Relaxed structures: ThGeO4

In ThGeO4, a fraction x of the Ge atoms was replaced by Si. Every composition used one cell of 12 atoms with 2 of these sites, and the atoms and the lattice relaxed.

ThGeO4 (I41/amd), relaxed in LDA (VASP):
{"group": "I4_1/amd", "origin": 2, "cell": {"a": 7.192, "c": 6.502}, "sites": [["Ge", "4b", 0, 0.25, 0.375], ["O", "16h", 0, 0.0672, 0.1964], ["Th", "4a", 0, 0.25, 0.875]]}

ThGeO4 (I41/amd), relaxed in revTPSS (VASP):
{"group": "I4_1/amd", "origin": 2, "cell": {"a": 7.275, "c": 6.562}, "sites": [["Ge", "4b", 0, 0.25, 0.375], ["O", "16h", 0, 0.0676, 0.1965], ["Th", "4a", 0, 0.25, 0.875]]}

Th2SiGeO8 (I-4m2), relaxed in LDA (VASP):
{"group": "I-4m2", "cell": {"a": 7.144, "c": 6.389}, "sites": [["Ge", "2a", 0, 0, 0], ["O", "8i", 0, 0.1837, 0.8198], ["O", "8i", 0, 0.3232, 0.4151], ["Si", "2c", 0, 0.5, 0.25], ["Th", "2b", 0, 0, 0.5], ["Th", "2d", 0, 0.5, 0.75]]}

Th2SiGeO8 (I-4m2), relaxed in revTPSS (VASP):
{"group": "I-4m2", "cell": {"a": 7.228, "c": 6.442}, "sites": [["Ge", "2a", 0, 0, 0], ["O", "8i", 0, 0.1834, 0.8198], ["O", "8i", 0, 0.3239, 0.4144], ["Si", "2c", 0, 0.5, 0.25], ["Th", "2b", 0, 0, 0.5], ["Th", "2d", 0, 0.5, 0.75]]}

ThSiO4 (I41/amd), relaxed in revTPSS (VASP):
{"group": "I4_1/amd", "origin": 2, "cell": {"a": 7.17, "c": 6.333}, "sites": [["O", "16h", 0, 0.0729, 0.2089], ["Si", "4b", 0, 0.25, 0.375], ["Th", "4a", 0, 0.25, 0.875]]}
